Relaxed structures: WC

Biaxial strain was applied to WC in the (0001) plane. Positive strain is tensile. The atoms and the rest of the lattice relaxed, so that the only stress is the imposed one.

WC (P63mc), relaxed in LDA (GPAW):
{"group": "P6_3mc", "cell": {"a": 3.525, "c": 8.588}, "sites": [["C", "2a", 0, 0, 0.4757], ["C", "2b", "1/3", "2/3", 0.2194], ["W", "2a", 0, 0, 0.2231], ["W", "2b", "1/3", "2/3", 0.4578]]}

WC (P63mc), +1.2% biaxial strain in the (0001) plane, relaxed in LDA (GPAW):
{"group": "P6_3mc", "cell": {"a": 3.567, "c": 8.511}, "sites": [["C", "2a", 0, 0, 0.4751], ["C", "2b", "1/3", "2/3", 0.219], ["W", "2a", 0, 0, 0.2229], ["W", "2b", "1/3", "2/3", 0.459]]}

WC (P63mc), +2.4% biaxial strain in the (0001) plane, relaxed in LDA (GPAW):
{"group": "P6_3mc", "cell": {"a": 3.609, "c": 8.437}, "sites": [["C", "2a", 0, 0, 0.4745], ["C", "2b", "1/3", "2/3", 0.2185], ["W", "2a", 0, 0, 0.2227], ["W", "2b", "1/3", "2/3", 0.4603]]}

WC (P63mc), +3.6% biaxial strain in the (0001) plane, relaxed in LDA (GPAW):
{"group": "P6_3mc", "cell": {"a": 3.652, "c": 8.369}, "sites": [["C", "2a", 0, 0, 0.474], ["C", "2b", "1/3", "2/3", 0.2181], ["W", "2a", 0, 0, 0.2225], ["W", "2b", "1/3", "2/3", 0.4614]]}

WC (P63mc), +3.6% biaxial strain in the (0001) plane, other dimensions held, relaxed in LDA (GPAW):
{"group": "P6_3mc", "cell": {"a": 3.652, "c": 8.589}, "sites": [["C", "2a", 0, 0, 0.4745], ["C", "2b", "1/3", "2/3", 0.2208], ["W", "2a", 0, 0, 0.2228], ["W", "2b", "1/3", "2/3", 0.4579]]}
